Relaxed structures: Ni6Pd2Sn3Sb

In Ni6Pd2Sn3Sb, every Ni atom was replaced by Co, Cu, Ag or Au. Each began in the structure of Ni6Pd2Sn3Sb, and the atoms and the lattice relaxed within its symmetry.

Ni6Pd2Sn3Sb (Pmm2), relaxed in PBEsol:
{"group": "Pmm2", "cell": {"a": 4.3, "b": 5.055, "c": 8.739}, "sites": [["Ni", "1a", 0, 0, 0.9993], ["Ni", "1b", 0, 0.5, 0.499], ["Ni", "2g", 0, 0.2486, 0.7507], ["Ni", "2g", 0, 0.2509, 0.2505], ["Pd", "1c", 0.5, 0, 0.8342], ["Pd", "1d", 0.5, 0.5, 0.3316], ["Sb", "1c", 0.5, 0, 0.1672], ["Sn", "1a", 0, 0, 0.5017], ["Sn", "1b", 0, 0.5, 0.9988], ["Sn", "1d", 0.5, 0.5, 0.666]]}

Co6Pd2Sn3Sb (Pmm2), spin-polarized, relaxed in HSE06 (doubtful):
{"group": "Pmm2", "cell": {"a": 4.601, "b": 5.092, "c": 8.813}, "sites": [["Co", "1a", 0, 0, 0.9976], ["Co", "1b", 0, 0.5, 0.4995], ["Co", "2g", 0, 0.2493, 0.7502], ["Co", "2g", 0, 0.2536, 0.251], ["Pd", "1c", 0.5, 0, 0.8376], ["Pd", "1d", 0.5, 0.5, 0.328], ["Sb", "1c", 0.5, 0, 0.1687], ["Sn", "1a", 0, 0, 0.5006], ["Sn", "1b", 0, 0.5, 0.9992], ["Sn", "1d", 0.5, 0.5, 0.6666]]}

Cu6Pd2Sn3Sb (Pmm2), unstable to distortion according to a learned potential, relaxed in HSE06:
{"group": "Pmm2", "cell": {"a": 4.493, "b": 5.153, "c": 9.134}, "sites": [["Cu", "1a", 0, 0, 0.9968], ["Cu", "1b", 0, 0.5, 0.4973], ["Cu", "2g", 0, 0.2441, 0.749], ["Cu", "2g", 0, 0.2564, 0.2494], ["Pd", "1c", 0.5, 0, 0.843], ["Pd", "1d", 0.5, 0.5, 0.3405], ["Sb", "1c", 0.5, 0, 0.1681], ["Sn", "1a", 0, 0, 0.4978], ["Sn", "1b", 0, 0.5, 0.9945], ["Sn", "1d", 0.5, 0.5, 0.6653]]}

Ag6Pd2Sn3Sb (Pmm2), unstable to distortion according to a learned potential, relaxed in HSE06:
{"group": "Pmm2", "cell": {"a": 4.722, "b": 5.661, "c": 9.94}, "sites": [["Ag", "1a", 0, 0, 0.9965], ["Ag", "1b", 0, 0.5, 0.4967], ["Ag", "2g", 0, 0.2465, 0.7507], ["Ag", "2g", 0, 0.254, 0.2513], ["Pd", "1c", 0.5, 0, 0.8533], ["Pd", "1d", 0.5, 0.5, 0.3505], ["Sb", "1c", 0.5, 0, 0.1509], ["Sn", "1a", 0, 0, 0.5007], ["Sn", "1b", 0, 0.5, 0.9984], ["Sn", "1d", 0.5, 0.5, 0.6491]]}

Au6Pd2Sn3Sb (Pmm2), held on the lattice of Ni6Pd2Sn3Sb, relaxed in PBEsol:
{"group": "Pmm2", "cell": {"a": 4.3, "b": 5.055, "c": 8.739}, "sites": [["Au", "1a", 0, 0, 0.9984], ["Au", "1b", 0, 0.5, 0.4995], ["Au", "2g", 0, 0.2491, 0.7504], ["Au", "2g", 0, 0.252, 0.2509], ["Pd", "1c", 0.5, 0, 0.8315], ["Pd", "1d", 0.5, 0.5, 0.3338], ["Sb", "1c", 0.5, 0, 0.1668], ["Sn", "1a", 0, 0, 0.5002], ["Sn", "1b", 0, 0.5, 0.0002], ["Sn", "1d", 0.5, 0.5, 0.667]]}

Au6Pd2Sn3Sb (Pmm2), held on the lattice of Ni6Pd2Sn3Sb, relaxed in HSE06:
{"group": "Pmm2", "cell": {"a": 4.33, "b": 5.077, "c": 8.722}, "sites": [["Au", "1a", 0, 0, 0.9988], ["Au", "1b", 0, 0.5, 0.4998], ["Au", "2g", 0, 0.2496, 0.7505], ["Au", "2g", 0, 0.2515, 0.251], ["Pd", "1c", 0.5, 0, 0.83], ["Pd", "1d", 0.5, 0.5, 0.3325], ["Sb", "1c", 0.5, 0, 0.1673], ["Sn", "1a", 0, 0, 0.5008], ["Sn", "1b", 0, 0.5, 0.0003], ["Sn", "1d", 0.5, 0.5, 0.6676]]}
